Orthorhombic CuAlSnSe4 from first principles

The starting structure is a calculated one from the Alexandria database (agm005062684).

Method
VASP relaxed the cell in r2SCAN, with PBE PAW potentials (Al, Cu, Se, Sn_d), a 500 eV cutoff, Gaussian smearing of 0.1 eV. That geometry also served for the hybrid HSE06 (VASP). A copy was also relaxed with PBEsol (VASP).

Computing times, on virtual CPUs of a shared Intel Xeon server
Method | k-points | One run
r2SCAN (VASP) | 6×6×6 | not given
PBEsol (VASP) | 6×6×6 | not given
MS2 (GPAW) | 6×6×6 | 23 min on 8 CPUs
HSE06 (VASP) | 3×3×3 | not given
One run is the wall time to compute the 14-atom cell from scratch, at fixed geometry with those k-points, plus any analysis of its bands, orbitals and charges, which differs between methods.

Optical values are for the mean permittivity over polarisations, from direct transitions, broadened by 0.1 eV or more, and lack excitons, local fields and phonons. They have a k-mesh of their own, which can leave them a few per cent off. For HSE06 they come from the transitions of r2SCAN, all moved by the difference between the direct gaps, which can jump by a few tenths of an eV where that gap changes its k-point or its bands. The onset of absorption is not the band gap. In tests on known crystals, it was typically 23% too low in PBEsol and 8% too low in r2SCAN, but 9% too high with the hybrid HSE06. They have a k-mesh of their own (8×8×8), which can leave them a few per cent off.

Properties
Band gap (eV): r2SCAN gives 0.31, HSE06 gives 0.72, PBEsol gives 0.08
Formation energy (eV/atom): r2SCAN gives −0.600, PBEsol gives −0.508
Volume per atom (Å³): r2SCAN gives 22.32, PBEsol gives 21.97
Onset of strong absorption (10 per μm), in eV: HSE06 gives 1.79, PBEsol gives 1.32
Reflectance at 589 nm (%): r2SCAN gives 29.0, HSE06 gives 27.6, PBEsol gives 33.3
Refractive index at 589 nm: r2SCAN gives 3.23, HSE06 gives 3.09, PBEsol gives 3.59

In r2SCAN the gap is indirect; the valence edge is mainly Se p and Cu d; the conduction edge is mainly Se p and Cu d.

Stability
At 0 K, the machine-learned potential PET-OMat-S finds no imaginary vibration at the zone centre.

Structure
The crystal is orthorhombic (Imma). Its primitive cell in extended XYZ format, in Å:
14
Lattice="-3.7793 3.8411 5.3803 3.7793 -3.8411 5.3803 3.7793 3.8411 -5.3803" pbc="T T T"
Al 1.89 -1.921 2.69
Al 1.89 1.921 -2.69
Cu 3.779 1.921 1.437
Cu 0 1.921 3.943
Se 0 3.997 2.688
Se 3.779 -0.156 2.692
Se 3.779 3.685 -2.692
Se 0 0.156 8.072
Se 5.657 1.921 -0.102
Se -1.877 1.921 5.483
Se 1.902 1.921 -0.102
Se 1.877 1.921 5.483
Sn 0 3.841 0
Sn 0 0 0